Relaxed structures: InSe

In InSe, a fraction x of the Se atoms was replaced by Te. Every composition used one cell of 8 atoms with 4 of these sites, and the atoms and the lattice relaxed.

In2TeSe (Pmn21), relaxed in PBE (VASP):
{"group": "Pmn2_1", "cell": {"a": 4.346, "b": 5.098, "c": 11.426}, "sites": [["In", "2a", 0, 0.6677, 0.8809], ["In", "2a", 0, 0.8822, 0.114], ["Se", "2a", 0, 0.7986, 0.6529], ["Te", "2a", 0, 0.7046, 0.3522]]}
